Ti2SbTe2 (R-3m)

The starting structure is a calculated one from the Alexandria database (agm002244682).

Method
r2SCAN+D3(BJ): meta-GGA DFT (our DFT code), gave the structure
HSE06+D3(BJ): hybrid DFT (our DFT code), at the r2SCAN+D3(BJ) geometry
rVV10: plane-wave DFT (our DFT code), relaxed for itself
HSEsol: hybrid DFT (our DFT code), at the r2SCAN+D3(BJ) geometry

Computing times, on virtual CPUs of a shared Intel Xeon server
Method | k-points | One run
r2SCAN+D3(BJ) (our DFT code) | 11×11×11 | 2.4 min on 1 CPU
r2SCAN+D3(BJ) (VASP) | 11×11×11 | not given
rVV10 (our DFT code) | 11×11×11 | 1.7 min on 1 CPU
r2SCAN+SOC (our DFT code) | 11×11×11 | 2.5 min on 2 CPUs
mBEEF (VASP) | 11×11×11 | not given
HSE06+D3(BJ) (our DFT code) | 10×10×10 | 55 s on 16 CPUs
HSEsol (our DFT code) | 10×10×10 | 46 s on 16 CPUs
PBEsol+DMFT (w2dynamics) | 10×10×10 | not given
One run is the wall time to compute the 5-atom cell from scratch, at fixed geometry with those k-points, plus any analysis of its bands, orbitals and charges, which differs between methods. DMFT's k-points and times are for primitive cells, which can have fewer atoms, and one run covers its bands and all the iterations of its loop.

HSE06+D3(BJ) tends to make a metal's bands too wide and its moments too large, so a GGA is often nearer to measurement. HSEsol tends to make a metal's bands too wide and its moments too large, so a GGA is often nearer to measurement. HSEsol is HSE06's screened hybrid on PBEsol in place of PBE. The density of states is a broadened average over interpolated bands, and can be 20% or more from the value at the Fermi level itself.

Properties
Formation energy (eV/atom): r2SCAN+D3(BJ) gives −0.669, rVV10 gives −0.487
Volume per atom (Å³): r2SCAN+D3(BJ) gives 24.94, rVV10 gives 26.01
Bulk modulus (GPa): rVV10 gives 42
Density of states at E_F (states/eV per atom): r2SCAN+D3(BJ) gives 0.60, HSE06+D3(BJ) gives 0.44, rVV10 gives 0.74, HSEsol gives 0.44
Shear modulus (GPa): rVV10 gives 22
Highest phonon at Γ (cm⁻¹): rVV10 gives 251

It has no band gap in r2SCAN+D3(BJ), and the states at the Fermi level are mainly Ti d. It has none in HSE06+D3(BJ) or HSEsol either. Dynamical mean-field theory (PBEsol+DMFT in w2dynamics; U = 3.7 eV and J = 0.57 eV on Ti d; a static U of 2 eV on Sb p and 2 eV on Te p) describes the paramagnet at 600 K. Such results depend on U and J, and some true Mott insulators stay metals. The paramagnet is a Fermi liquid. It has a mass enhancement of 1.2 and no large unscreened d moment.

Stability
At 0 K, rVV10 finds no imaginary vibration at the zone centre.

Structure
{"space_group": "R-3m (No. 166, hexagonal axes)", "abc_angstrom": [3.841, 3.841, 29.286], "angles": [90, 90, 120], "sites": [["Ti", "6c", 0, 0, 0.3894], ["Sb", "3a", 0, 0, 0], ["Te", "6c", 0, 0, 0.2208]]}